Relaxed structures: MgCdTe2

Films of MgCdTe2 were cut with (100) or (110) faces. Each has the bulk's composition, and bare surfaces. Indices refer to the conventional cell of the ordered crystal (Pmn21). On the hexagonal axes of the simpler crystal in which Mg and Cd aren't told apart, (100) is of the type {11-20} and (110) is of the type {10-10}. The in-plane lattice was held at the bulk's, and all atoms relaxed.

MgCdTe2 (Pmn21), relaxed in optB88-vdW (SIESTA):
{"group": "Pmn2_1", "cell": {"a": 4.656, "b": 8.023, "c": 7.608}, "sites": [["Cd", "2a", 0, 0.4126, 0.5014], ["Mg", "2a", 0, 0.0819, 0.0001], ["Te", "2a", 0, 0.0753, 0.629], ["Te", "2a", 0, 0.4129, 0.1233]]}

The (100) surface of MgCdTe2 (Pmn21), 11.4 Å film, relaxed in HSE06 (our DFT code):
20
Lattice="7.968 0 0 0 7.5279 0 0 0 22.1533" pbc="T T F"
Te 7.467 0.97 6.329
Te 4.526 4.681 6.268
Mg 6.862 3.521 7.045
Cd 5.104 7.269 7.007
Mg 0.628 0.116 8.71
Cd 3.343 3.874 8.685
Te 3.301 1.001 8.758
Te 0.626 4.811 8.774
Cd 4.655 0.093 11.077
Te 7.355 1.045 11.077
Mg 7.328 3.868 11.077
Te 4.657 4.758 11.077
Mg 0.628 0.116 13.443
Te 3.301 1.001 13.395
Te 0.626 4.811 13.38
Cd 3.343 3.874 13.469
Mg 6.862 3.521 15.109
Cd 5.104 7.269 15.146
Te 7.467 0.97 15.825
Te 4.526 4.681 15.885

The (100) surface of MgCdTe2 (Pmn21), 11.4 Å film, relaxed in PBEsol (our DFT code):
20
Lattice="7.8971 0 0 0 7.476 0 0 0 22.1533" pbc="T T F"
Te 7.405 0.948 6.33
Te 4.458 4.66 6.303
Mg 6.768 3.471 7.112
Cd 5.08 7.207 7.08
Mg 0.615 0.12 8.721
Cd 3.33 3.851 8.714
Te 3.28 1.009 8.781
Te 0.642 4.777 8.782
Cd 4.61 0.097 11.077
Te 7.278 1.043 11.077
Mg 7.276 3.855 11.077
Te 4.612 4.741 11.077
Mg 0.615 0.12 13.432
Te 3.28 1.009 13.373
Cd 3.33 3.851 13.44
Te 0.642 4.777 13.371
Mg 6.768 3.471 15.041
Cd 5.08 7.207 15.074
Te 7.405 0.948 15.824
Te 4.458 4.66 15.851

The (100) surface of MgCdTe2 (Pmn21), 11.4 Å film, relaxed in r2SCAN (our DFT code):
20
Lattice="7.956 0 0 0 7.5327 0 0 0 22.1533" pbc="T T F"
Te 7.459 0.968 6.325
Te 4.512 4.687 6.263
Mg 6.845 3.517 7.045
Cd 5.106 7.265 7.029
Mg 0.627 0.113 8.709
Cd 3.341 3.882 8.685
Te 3.295 1.008 8.761
Te 0.622 4.815 8.77
Cd 4.65 0.096 11.077
Te 7.348 1.048 11.077
Mg 7.321 3.869 11.077
Te 4.65 4.766 11.077
Mg 0.627 0.113 13.444
Te 3.295 1.008 13.393
Te 0.622 4.815 13.384
Cd 3.341 3.882 13.468
Mg 6.845 3.517 15.109
Cd 5.106 7.265 15.124
Te 7.459 0.968 15.829
Te 4.512 4.687 15.89

The (100) surface of MgCdTe2 (Pmn21), 11.4 Å film, relaxed in optB88-vdW (SIESTA):
20
Lattice="8.0216 0 0 0 7.6098 0 0 0 22.1533" pbc="T T F"
Te 7.563 0.969 6.245
Te 4.515 4.712 6.168
Mg 6.889 3.545 6.978
Cd 5.157 7.33 6.96
Mg 0.622 0.118 8.687
Te 3.319 1.018 8.731
Cd 3.373 3.934 8.659
Te 0.612 4.871 8.738
Cd 4.688 0.111 11.077
Te 7.42 1.077 11.077
Mg 7.398 3.924 11.077
Te 4.698 4.821 11.077
Te 3.319 1.018 13.422
Te 0.612 4.871 13.416
Mg 0.622 0.118 13.466
Cd 3.373 3.934 13.494
Mg 6.889 3.545 15.175
Cd 5.157 7.33 15.194
Te 7.563 0.969 15.908
Te 4.515 4.712 15.986

The (110) surface of MgCdTe2 (Pmn21), 11.9 Å film, relaxed in HSE06 (our DFT code):
24
Lattice="7.5279 0 0 0 9.2068 0 0 0 22.2658" pbc="T T F"
Te 4.663 1.798 6.236
Te 4.613 6.313 6.218
Mg 7.166 1.754 7.176
Cd 7.153 6.335 7.156
Cd 3.955 8.665 7.621
Mg 3.916 4.048 7.683
Te 1.02 8.665 7.838
Te 1.043 4.026 7.902
Te 4.834 4.083 10.371
Te 4.785 8.639 10.39
Mg 0.117 4.068 10.566
Cd 0.109 8.649 10.558
Cd 3.873 1.768 11.708
Mg 3.88 6.349 11.7
Te 1.021 1.778 11.876
Te 1.07 6.334 11.894
Te 4.784 1.752 14.428
Te 4.807 6.391 14.364
Cd 0.191 1.752 14.645
Mg 0.152 6.369 14.582
Cd 3.389 4.082 15.11
Mg 3.402 8.663 15.089
Te 0.849 4.104 16.048
Te 0.899 8.619 16.03

The (110) surface of MgCdTe2 (Pmn21), 11.9 Å film, relaxed in PBEsol (our DFT code):
24
Lattice="7.476 0 0 0 9.1274 0 0 0 22.2658" pbc="T T F"
Te 4.599 1.766 6.232
Te 4.583 6.277 6.246
Cd 7.083 6.28 7.243
Mg 7.069 1.724 7.263
Mg 3.897 4.009 7.701
Cd 3.938 8.596 7.663
Te 1.039 3.99 7.923
Te 1.037 8.577 7.872
Te 4.81 4.027 10.371
Te 4.77 8.581 10.387
Cd 0.118 8.577 10.549
Mg 0.133 4.035 10.577
Cd 3.856 1.75 11.717
Mg 3.871 6.292 11.689
Te 1.032 1.746 11.879
Te 1.072 6.3 11.894
Te 4.777 6.337 14.343
Te 4.775 1.75 14.394
Cd 0.2 1.731 14.603
Mg 0.159 6.318 14.565
Cd 3.345 4.048 15.023
Mg 3.331 8.603 15.003
Te 0.844 4.051 16.02
Te 0.861 8.561 16.034

The (110) surface of MgCdTe2 (Pmn21), 11.9 Å film, relaxed in r2SCAN (our DFT code):
24
Lattice="7.5327 0 0 0 9.1948 0 0 0 22.2658" pbc="T T F"
Te 4.663 1.794 6.234
Te 4.613 6.304 6.218
Mg 7.167 1.748 7.181
Cd 7.143 6.331 7.184
Cd 3.968 8.653 7.628
Mg 3.911 4.04 7.688
Te 1.03 8.653 7.835
Te 1.044 4.02 7.898
Te 4.84 4.079 10.372
Te 4.792 8.628 10.394
Mg 0.117 4.063 10.562
Cd 0.113 8.636 10.551
Cd 3.879 1.767 11.715
Mg 3.883 6.34 11.704
Te 1.026 1.775 11.872
Te 1.073 6.324 11.894
Te 4.797 1.751 14.431
Te 4.81 6.384 14.367
Cd 0.202 1.75 14.638
Mg 0.145 6.363 14.578
Cd 3.376 4.073 15.082
Mg 3.401 8.656 15.085
Te 0.846 4.099 16.048
Te 0.897 8.609 16.032

The (110) surface of MgCdTe2 (Pmn21), 11.9 Å film, relaxed in optB88-vdW (SIESTA):
24
Lattice="7.6098 0 0 0 9.274 0 0 0 22.2658" pbc="T T F"
Te 4.702 1.817 6.129
Te 4.629 6.346 6.104
Mg 7.229 1.753 7.125
Cd 7.191 6.38 7.119
Mg 3.955 4.073 7.64
Cd 4.036 8.725 7.577
Te 1.05 8.723 7.81
Te 1.058 4.043 7.881
Te 4.902 4.122 10.34
Te 4.845 8.697 10.376
Mg 0.126 4.105 10.564
Cd 0.122 8.702 10.552
Cd 3.927 1.791 11.714
Mg 3.931 6.388 11.702
Te 1.04 1.796 11.89
Te 1.097 6.371 11.926
Te 4.863 6.45 14.384
Te 4.855 1.77 14.456
Mg 0.15 6.42 14.626
Cd 0.231 1.768 14.689
Cd 3.387 4.113 15.147
Mg 3.424 8.74 15.141
Te 0.897 8.676 16.137
Te 0.824 4.147 16.162
